Crystal record: Mg2Zn4SeS4Te (P3)

This crystal was derived from Mg2Zn4S5Te (P3; itself made from ZnS by substitution) by replacing 20% of the S by Se in an ordered pattern.

We optimised the atoms and lattice with plane-wave r2SCAN, keeping the symmetry. For comparison we relaxed it with the hybrid HSE06 and PBEsol.

Computing times, on virtual CPUs of a shared AMD EPYC server
Method | k-points | One run
r2SCAN | 4×4×4 | 50 s on 1 CPU
PBEsol | 4×4×4 | 30 s on 1 CPU
HSE06 | 3×3×3 | 54 s on 2 CPUs
One run is the wall time to compute the 12-atom cell from scratch, at fixed geometry with those k-points, plus any analysis of its bands, orbitals and charges, which differs between methods. Semilocal runs correct the energies, forces and stresses of HSE06 for a coarse k-mesh, and a single run's time leaves them out.

Spin-orbit coupling is left out of the properties listed below, though the crystal holds Te. The formation energy's elemental references include the S8 molecule. The HSE06 k-mesh is coarse, which can put its gap about 0.05 eV off.

Property | r2SCAN | HSE06 | PBEsol
Band gap (eV) | 2.67 | 3.09 | 2.04
Formation energy (eV/atom) | −1.093 | −1.070 | −0.904
Volume per atom (Å³) | 22.53 | 22.80 | 22.17
Mean static permittivity | 8.5 | n/a | 9.1
Bulk modulus (GPa) | n/a | 61 | 63
Harmonic-mean electron mass (m_e) | 0.187 | 0.188 | 0.160

In r2SCAN the gap is direct; the conduction edge is mainly Zn s and S s.

At 0 K, r2SCAN finds no imaginary vibration at the zone centre.

{"space_group": "P3 (No. 143)", "abc_angstrom": [6.945, 6.945, 6.472], "angles": [90, 90, 120], "sites": [["Mg", "1a", 0, 0, 0.9883], ["Mg", "1b", 0.3333, 0.6667, 0.9472], ["Se", "1a", 0, 0, 0.388], ["S", "3d", 0.3483, 0.0223, 0.8745], ["S", "1c", 0.6667, 0.3333, 0.3744], ["Zn", "3d", 0.3482, 0.0317, 0.5131], ["Zn", "1c", 0.6667, 0.3333, 0.0084], ["Te", "1b", 0.3333, 0.6667, 0.3808]]}